Computed properties of V4CN3 (Cmm2)

V4CN3 was modelled from Ta4CN3 (Cmm2; itself made from TaN by substitution) by replacing Ta by V.

How was it computed?
Structure relaxed by r2SCAN in our DFT code. Relaxed separately: PBEsol (our DFT code).

Computing times, on virtual CPUs of a shared AMD EPYC server
Method | k-points | One run
r2SCAN (our DFT code) | 10×10×8 | 74 s on 1 CPU
PBEsol (our DFT code) | 10×10×8 | 52 s on 1 CPU
revTPSS (VASP) | 10×10×8 | not given
HSE06 (our DFT code) | 8×8×7 | 88 s on 4 CPUs
PBEsol+DMFT (w2dynamics) | 12×12×8 | not given
One run is the wall time to compute the 8-atom cell from scratch, at fixed geometry with those k-points, plus any analysis of its bands, orbitals and charges, which differs between methods. DMFT's k-points and times are for primitive cells, which can have fewer atoms, and one run covers its bands and all the iterations of its loop.

The formation energy's elemental references include diamond-cubic C. The resistivity is only the part that phonons cause in a perfect, ordered crystal, by the Boltzmann equation with harmonic phonons and no thermal expansion. In tests, half of 74 compounds measured 1.1 to 2 times r2SCAN's value, or 1.2 to 2.1 times PBEsol's, in part from their defects. A quarter measured more, carbides often several times as much, and a few about a third less than was computed. The mean over directions is the inverse of the mean conductivity, and is near a polycrystal's value.

What does the calculation predict?
Property | Method and value
Formation energy (eV/atom) | r2SCAN gives −1.066, PBEsol gives −1.079
Volume per atom (Å³) | r2SCAN gives 8.65, PBEsol gives 8.49
Resistivity from phonons at 300 K (mean over directions), in μΩ cm | r2SCAN gives 30.8, PBEsol gives 23.4
Bulk modulus (GPa) | PBEsol gives 346

It has no band gap in r2SCAN, and the states at the Fermi level are mainly V d. It has none in HSE06 either. Dynamical mean-field theory (PBEsol+DMFT in w2dynamics; U = 5.8 eV and J = 0.64 eV on V d; a static U of 6 eV on N p) describes the paramagnet at 600 K. Such results depend on U and J, and some true Mott insulators stay metals. The paramagnet is a Fermi liquid. It has a mass enhancement of 1.3 and no large unscreened d moment.

What has been measured?
A sample of this composition has been made, with a cell that fits Fm-3m (Roldán et al., 2014).

What is known of its stability?
At 0 K, r2SCAN finds no imaginary vibration in a supercell of 144 atoms.

Where are the atoms?
The crystal is orthorhombic (Cmm2). Its primitive cell in fractional coordinates:
a, b, c = 3.811, 3.811, 4.767 Å; α, β, γ = 90°, 90°, 92.54°
C 0.5 0.5 0.831
N 0 0 0.8344
N 0.2496 0.7504 0.3341
N 0.7504 0.2496 0.3341
V 0.5 0 0.9997
V 0.7495 0.7495 0.5002
V 0 0.5 0.9997
V 0.2505 0.2505 0.5002